Relaxed structures: WMoS3Se

Biaxial strain was applied to WMoS3Se in the (0001) plane. Positive strain is tensile. The atoms and the rest of the lattice relaxed, so that the only stress is the imposed one.

WMoS3Se (P3m1), -3% biaxial strain in the (0001) plane, relaxed in PBE+D3(BJ):
{"group": "P3m1", "cell": {"a": 3.087, "c": 12.394}, "sites": [["Mo", "1a", 0, 0, 0.2524], ["S", "1a", 0, 0, 0.6145], ["S", "1c", "2/3", "1/3", 0.1243], ["S", "1c", "2/3", "1/3", 0.3805], ["Se", "1a", 0, 0, 0.8855], ["W", "1c", "2/3", "1/3", 0.7427]]}

WMoS3Se (P3m1), -4.5% biaxial strain in the (0001) plane, relaxed in PBE+D3(BJ):
{"group": "P3m1", "cell": {"a": 3.04, "c": 12.464}, "sites": [["Mo", "1a", 0, 0, 0.2524], ["S", "1a", 0, 0, 0.6137], ["S", "1c", "2/3", "1/3", 0.1237], ["S", "1c", "2/3", "1/3", 0.3812], ["Se", "1a", 0, 0, 0.8863], ["W", "1c", "2/3", "1/3", 0.7427]]}

WMoS3Se (P3m1), -4.5% biaxial strain in the (0001) plane, other dimensions held, relaxed in PBE+D3(BJ):
{"group": "P3m1", "cell": {"a": 3.04, "c": 12.262}, "sites": [["Mo", "1a", 0, 0, 0.2524], ["S", "1a", 0, 0, 0.6117], ["S", "1c", "2/3", "1/3", 0.1219], ["S", "1c", "2/3", "1/3", 0.3832], ["Se", "1a", 0, 0, 0.8883], ["W", "1c", "2/3", "1/3", 0.7426]]}
